Relaxed structures: Y2Cu7Al

One point defect at a time was put into Y2Cu7Al: Cu-on-Al antisite; Cu vacancy (site 2 of 5). The perfect cell has 40 atoms. Its lattice was held, and the atoms relaxed.

Y2Cu7Al (P-4m2), relaxed in r2SCAN:
{"group": "P-4m2", "cell": {"a": 3.82, "c": 10.914}, "sites": [["Al", "1d", 0, 0, 0.5], ["Cu", "1a", 0, 0, 0], ["Cu", "1b", 0.5, 0.5, 0], ["Cu", "1c", 0.5, 0.5, 0.5], ["Cu", "2g", 0, 0.5, 0.645], ["Cu", "2g", 0, 0.5, 0.8652], ["Y", "2g", 0, 0.5, 0.2432]]}

A neutral Cu-on-Al antisite in Y2Cu7Al (P-4m2), 40-atom cell, relaxed in r2SCAN:
{"group": "I-4m2", "cell": {"a": 7.641, "c": 21.827}, "sites": [["Al", "2b", 0, 0, 0.5], ["Al", "4f", 0, 0.5, 0.5004], ["Cu", "2a", 0, 0, 0], ["Cu", "2c", 0, 0.5, 0.25], ["Cu", "2d", 0, 0.5, 0.75], ["Cu", "4e", 0, 0, 0.2502], ["Cu", "8g", 0.2477, 0.2477, 0], ["Cu", "8h", 0.2496, 0.2504, 0.25], ["Cu", "8i", 0, 0.2488, 0.1819], ["Cu", "8i", 0, 0.2491, 0.572], ["Cu", "8i", 0, 0.2495, 0.0715], ["Cu", "8i", 0, 0.2505, 0.6823], ["Y", "8i", 0, 0.2505, 0.8729], ["Y", "8i", 0, 0.2507, 0.3721]]}

A neutral Cu-on-Al antisite in Y2Cu7Al (P-4m2), 40-atom cell, relaxed in PBEsol:
{"group": "I-4m2", "cell": {"a": 7.552, "c": 21.878}, "sites": [["Al", "2c", 0, 0.5, 0.25], ["Al", "4e", 0, 0, 0.2503], ["Cu", "2a", 0, 0, 0], ["Cu", "2b", 0, 0, 0.5], ["Cu", "2d", 0, 0.5, 0.75], ["Cu", "4f", 0, 0.5, 0.0002], ["Cu", "8g", 0.2498, 0.2498, 0], ["Cu", "8h", 0.2472, 0.2528, 0.75], ["Cu", "8i", 0, 0.2493, 0.4315], ["Cu", "8i", 0, 0.2506, 0.8221], ["Cu", "8i", 0, 0.2511, 0.3223], ["Cu", "8i", 0, 0.2512, 0.9313], ["Y", "8i", 0, 0.2492, 0.1215], ["Y", "8i", 0, 0.2496, 0.6226]]}

A neutral Cu vacancy (site 2 of 5) in Y2Cu7Al (P-4m2), 40-atom cell, relaxed in r2SCAN:
{"group": "I-4m2", "cell": {"a": 7.641, "c": 21.827}, "sites": [["Al", "8h", 0.2456, 0.2544, 0.25], ["Cu", "2b", 0, 0, 0.5], ["Cu", "2c", 0, 0.5, 0.25], ["Cu", "2d", 0, 0.5, 0.75], ["Cu", "4e", 0, 0, 0.2472], ["Cu", "4f", 0, 0.5, 0.501], ["Cu", "8g", 0.241, 0.241, 0.5], ["Cu", "8i", 0, 0.232, 0.0609], ["Cu", "8i", 0, 0.2439, 0.6791], ["Cu", "8i", 0, 0.2497, 0.5693], ["Cu", "8i", 0, 0.2501, 0.1739], ["Y", "8i", 0, 0.2536, 0.8765], ["Y", "8i", 0, 0.2541, 0.3805]]}

A neutral Cu vacancy (site 2 of 5) in Y2Cu7Al (P-4m2), 40-atom cell, relaxed in PBEsol:
{"group": "I-4m2", "cell": {"a": 7.552, "c": 21.878}, "sites": [["Al", "8h", 0.2452, 0.2548, 0.25], ["Cu", "2b", 0, 0, 0.5], ["Cu", "2c", 0, 0.5, 0.25], ["Cu", "2d", 0, 0.5, 0.75], ["Cu", "4e", 0, 0, 0.2458], ["Cu", "4f", 0, 0.5, 0], ["Cu", "8g", 0.2407, 0.2407, 0.5], ["Cu", "8i", 0, 0.2243, 0.0609], ["Cu", "8i", 0, 0.2403, 0.6788], ["Cu", "8i", 0, 0.2511, 0.5699], ["Cu", "8i", 0, 0.2522, 0.173], ["Y", "8i", 0, 0.2548, 0.8759], ["Y", "8i", 0, 0.2554, 0.3826]]}
